Relaxed structures: MgYAu4Zn2

Films of MgYAu4Zn2 with (11-20) faces were cut to different thicknesses. Each has the bulk's composition, and bare surfaces. The in-plane lattice was held at the bulk's, and all atoms relaxed.

The (11-20) surface of MgYAu4Zn2 (R-3m), 4.5 Å film, relaxed in r2SCAN:
16
Lattice="8.8075 0.0486 0 -2.323 7.4097 0 0 0 15.238" pbc="T T F"
Mg 4.404 0.024 6.445
Au 6.959 0.895 6.421
Au 4.504 2.908 6.388
Au 1.981 4.55 6.388
Au -0.474 6.563 6.421
Zn 1.916 1.863 6.616
Zn 4.568 5.595 6.616
Y -1.162 3.705 6.807
Y 0 0 8.431
Zn 5.73 1.89 8.622
Zn 0.754 5.568 8.622
Au 3.142 0.845 8.85
Au 0.687 2.858 8.817
Mg 3.242 3.729 8.793
Au 5.797 4.6 8.817
Au 3.342 6.613 8.85

The (11-20) surface of MgYAu4Zn2 (R-3m), 4.5 Å film, relaxed in PBEsol:
16
Lattice="8.6127 -0.0106 0 -2.3214 7.4045 0 0 0 15.238" pbc="T T F"
Mg 4.306 -0.005 6.413
Au 6.946 0.792 6.398
Au -0.655 6.602 6.398
Au 4.381 2.847 6.463
Au 1.91 4.547 6.463
Zn 1.744 1.888 6.661
Y -1.161 3.702 6.702
Zn 4.548 5.506 6.661
Y 0 0 8.536
Zn 5.708 1.804 8.577
Zn 0.583 5.59 8.577
Au 3.071 0.844 8.775
Au 0.506 2.899 8.84
Mg 3.146 3.697 8.825
Au 5.786 4.495 8.84
Au 3.221 6.55 8.775

The (11-20) surface of MgYAu4Zn2 (R-3m), 6.7 Å film, relaxed in r2SCAN:
24
Lattice="8.8075 0.0486 0 -2.323 7.4097 0 0 0 17.476" pbc="T T F"
Mg 4.404 0.024 6.238
Zn 2.047 1.921 6.532
Au 4.69 2.863 6.471
Au 1.794 4.595 6.471
Zn 4.437 5.537 6.532
Au 6.956 0.81 6.552
Au -0.472 6.648 6.552
Y -1.162 3.705 6.696
Y 0 0 8.738
Au 3.305 0.955 8.738
Zn 5.898 1.869 8.738
Au 0.719 2.83 8.738
Mg 3.242 3.729 8.738
Au 5.766 4.628 8.738
Zn 0.587 5.589 8.738
Au 3.179 6.504 8.738
Y -1.162 3.705 10.78
Au 6.956 0.81 10.924
Zn 2.047 1.921 10.944
Zn 4.437 5.537 10.944
Au -0.472 6.648 10.924
Au 4.69 2.863 11.005
Au 1.794 4.595 11.005
Mg 4.404 0.024 11.238

The (11-20) surface of MgYAu4Zn2 (R-3m), 6.7 Å film, relaxed in PBEsol:
24
Lattice="8.6127 -0.0106 0 -2.3214 7.4045 0 0 0 17.476" pbc="T T F"
Mg 4.306 -0.005 6.27
Au 6.865 0.766 6.532
Au 4.546 2.798 6.523
Au 1.745 4.596 6.523
Au -0.574 6.628 6.532
Zn 1.891 1.903 6.561
Y -1.161 3.702 6.606
Zn 4.401 5.491 6.561
Y 0 0 8.738
Au 3.168 0.903 8.738
Zn 5.803 1.816 8.738
Au 0.591 2.861 8.738
Mg 3.146 3.697 8.738
Au 5.7 4.533 8.738
Zn 0.488 5.578 8.738
Au 3.123 6.491 8.738
Au 6.865 0.766 10.944
Zn 1.891 1.903 10.915
Y -1.161 3.702 10.87
Zn 4.401 5.491 10.915
Au -0.574 6.628 10.944
Au 4.546 2.798 10.953
Au 1.745 4.596 10.953
Mg 4.306 -0.005 11.206

The (11-20) surface of MgYAu4Zn2 (R-3m), 9.0 Å film, relaxed in r2SCAN:
32
Lattice="8.8075 0.0486 0 -2.323 7.4097 0 0 0 19.714" pbc="T T F"
Mg 4.404 0.024 6.369
Au 4.691 2.861 6.43
Au 1.793 4.598 6.43
Au 6.969 0.803 6.521
Zn 1.979 1.918 6.523
Zn 4.505 5.54 6.523
Au -0.485 6.655 6.521
Y -1.162 3.705 6.656
Mg 3.242 3.729 8.592
Y 0 0 8.726
Zn 5.857 1.856 8.709
Zn 0.627 5.603 8.709
Au 3.156 0.93 8.824
Au 0.676 2.881 8.757
Au 5.809 4.577 8.757
Au 3.328 6.528 8.824
Au 4.49 2.823 10.89
Au 1.995 4.635 10.89
Au 6.97 0.872 10.957
Zn 1.789 1.898 11.005
Y -1.162 3.705 10.988
Zn 4.696 5.56 11.005
Au -0.486 6.586 10.957
Mg 4.404 0.024 11.122
Y 0 0 13.058
Zn 5.667 1.835 13.191
Au 0.677 2.95 13.193
Au 5.807 4.508 13.193
Zn 0.818 5.623 13.191
Au 2.955 0.893 13.284
Mg 3.242 3.729 13.345
Au 3.53 6.565 13.284

The (11-20) surface of MgYAu4Zn2 (R-3m), 9.0 Å film, relaxed in PBEsol:
32
Lattice="8.6127 -0.0106 0 -2.3214 7.4045 0 0 0 19.714" pbc="T T F"
Mg 4.306 -0.005 6.4
Au 6.879 0.758 6.499
Zn 1.837 1.905 6.541
Au 4.534 2.796 6.489
Au 1.758 4.598 6.489
Zn 4.454 5.489 6.541
Au -0.588 6.636 6.499
Y -1.161 3.702 6.573
Y 0 0 8.712
Zn 5.791 1.809 8.708
Au 0.572 2.887 8.742
Mg 3.146 3.697 8.652
Au 5.719 4.507 8.742
Zn 0.5 5.585 8.708
Au 3.036 0.909 8.815
Au 3.256 6.485 8.815
Au 4.416 2.783 10.899
Au 1.875 4.611 10.899
Au 6.88 0.805 10.972
Zn 1.661 1.883 11.006
Y -1.161 3.702 11.002
Zn 4.63 5.511 11.006
Au -0.588 6.589 10.972
Mg 4.306 -0.005 11.062
Y 0 0 13.141
Au 2.918 0.896 13.225
Zn 5.615 1.786 13.173
Au 0.573 2.933 13.215
Au 5.718 4.461 13.215
Zn 0.677 5.608 13.173
Au 3.373 6.498 13.225
Mg 3.146 3.697 13.313

The (11-20) surface of MgYAu4Zn2 (R-3m), 11.2 Å film, relaxed in r2SCAN:
40
Lattice="8.8075 0.0486 0 -2.323 7.4097 0 0 0 21.952" pbc="T T F"
Mg 4.404 0.024 6.338
Au 6.981 0.79 6.508
Zn 2.013 1.959 6.5
Au 4.658 2.846 6.528
Au 1.827 4.613 6.528
Zn 4.472 5.499 6.5
Au -0.496 6.668 6.508
Y -1.162 3.705 6.622
Y 0 0 8.721
Zn 5.913 1.846 8.715
Au 0.673 2.873 8.713
Au 5.811 4.585 8.713
Zn 0.571 5.612 8.715
Au 3.175 0.968 8.763
Mg 3.242 3.729 8.775
Au 3.309 6.49 8.763
Mg 4.404 0.024 10.976
Au 6.981 0.822 10.976
Zn 1.79 1.898 10.976
Au 4.677 2.82 10.976
Y -1.162 3.705 10.976
Au 1.808 4.639 10.976
Zn 4.695 5.56 10.976
Au -0.496 6.636 10.976
Y 0 0 13.231
Au 3.175 0.968 13.189
Zn 5.913 1.846 13.237
Au 0.673 2.873 13.239
Mg 3.242 3.729 13.177
Au 5.811 4.585 13.239
Zn 0.571 5.612 13.237
Au 3.309 6.49 13.189
Y -1.162 3.705 15.33
Au 6.981 0.79 15.444
Au 4.658 2.846 15.424
Au 1.827 4.613 15.424
Au -0.496 6.668 15.444
Zn 2.013 1.959 15.452
Zn 4.472 5.499 15.452
Mg 4.404 0.024 15.614

The (11-20) surface of MgYAu4Zn2 (R-3m), 11.2 Å film, relaxed in PBEsol:
40
Lattice="8.6127 -0.0106 0 -2.3214 7.4045 0 0 0 21.952" pbc="T T F"
Mg 4.306 -0.005 6.412
Au 6.908 0.751 6.465
Zn 1.874 1.934 6.523
Y -1.161 3.702 6.523
Zn 4.417 5.46 6.523
Au -0.617 6.643 6.465
Au 4.516 2.784 6.578
Au 1.776 4.61 6.578
Y 0 0 8.692
Zn 5.838 1.798 8.707
Au 0.566 2.888 8.7
Au 5.726 4.506 8.7
Zn 0.454 5.596 8.707
Au 3.02 0.937 8.788
Mg 3.146 3.697 8.812
Au 3.271 6.457 8.788
Mg 4.306 -0.005 10.976
Au 6.874 0.776 10.976
Zn 1.626 1.883 10.976
Au 4.565 2.749 10.976
Y -1.161 3.702 10.976
Au 1.726 4.645 10.976
Zn 4.665 5.511 10.976
Au -0.582 6.617 10.976
Mg 3.146 3.697 13.139
Au 3.02 0.937 13.164
Zn 5.838 1.798 13.245
Zn 0.454 5.596 13.245
Au 3.271 6.457 13.164
Y 0 0 13.26
Au 0.566 2.888 13.252
Au 5.726 4.506 13.252
Zn 1.874 1.934 15.429
Au 4.516 2.784 15.374
Y -1.161 3.702 15.429
Au 1.776 4.61 15.374
Zn 4.417 5.46 15.429
Mg 4.306 -0.005 15.54
Au 6.908 0.751 15.487
Au -0.617 6.643 15.487
